Computed properties of SnHfSSe3 (Pm)

SnHfSSe3 was modelled from SnPtSSe3 (Pm; itself made from PtSe2 by substitution) by replacing Pt by Hf.

The geometry is from r2SCAN+D3(BJ) (VASP, 450 eV cutoff) under symmetry constraints. Values from PBE+D3(BJ) (VASP) follow a separate relaxation.

Computing times, on virtual CPUs of a shared server
Method | k-points | One run
r2SCAN+D3(BJ) (VASP) | 7×9×6 | not given
r2SCAN+D3(BJ) (GPAW) | 7×9×6 | 3.5 min on 8 CPUs
PBE+D3(BJ) (VASP) | 7×9×6 | not given
One run is the wall time to compute the 6-atom cell from scratch, at fixed geometry with those k-points, plus any analysis of its bands, orbitals and charges, which differs between methods.

The density of states is a broadened average over interpolated bands, and can be 20% or more from the value at the Fermi level itself. The orbitals' densities at the program's own Fermi level add up to more than the r2SCAN+D3(BJ) density of states. Two such values in three are over 10% too low, and some by half. The formation energy's elemental references include the S8 molecule.

The crystal is monoclinic, Pm (No. 6), with a = 6.156 Å, b = 3.733 Å, c = 6.602 Å, β = 92.0°. Its sites are S 1b (0.237, 1/2, 0.165); Se 1a (0.747, 0, 0.318), 1a (0.256, 0, 0.664), 1b (0.750, 1/2, 0.842); Sn 1b (0.985, 1/2, 0.508); Hf 1a (0.024, 0, 0.004).

Method | Formation energy (eV/atom) | Volume per atom (Å³) | Density of states at E_F (states/eV per atom)
r2SCAN+D3(BJ) | −1.013 | 25.27 | 0.08
PBE+D3(BJ) | −0.870 | 24.60 | 0.19

It has no band gap in r2SCAN+D3(BJ), and the states at the Fermi level are mainly Se p.